Relaxed structures: CrMnSb2

The amount of V in CrMnSb2 was varied, by putting it in place of one Cr atom in cells of 36, 24 and 16 atoms. In each cell the atoms and the lattice relaxed.

CrMnSb2 (P-3m1), spin-polarized, relaxed in PBE (Quantum ESPRESSO):
{"group": "P-3m1", "cell": {"a": 4.056, "c": 5.694}, "sites": [["Cr", "1a", 0, 0, 0], ["Mn", "1b", 0, 0, 0.5], ["Sb", "2d", "1/3", "2/3", 0.75]]}

V substituting for Cr in CrMnSb2 (P-3m1), 25% V, spin-polarized, relaxed in PBE (Quantum ESPRESSO):
{"group": "C2/m", "cell": {"a": 11.5, "b": 8.093, "c": 9.073, "beta": 129.32}, "sites": [["Cr", "2b", 0, 0.5, 0], ["Cr", "4f", 0.25, 0.25, 0.5], ["Mn", "4h", 0, 0.2497, 0.5], ["Mn", "4i", 0.2498, 0.5, 0.0003], ["Sb", "4i", 0.0414, 0, 0.333], ["Sb", "4i", 0.0416, 0.5, 0.3337], ["Sb", "8j", 0.2091, 0.2494, 0.167], ["V", "2a", 0, 0, 0]]}
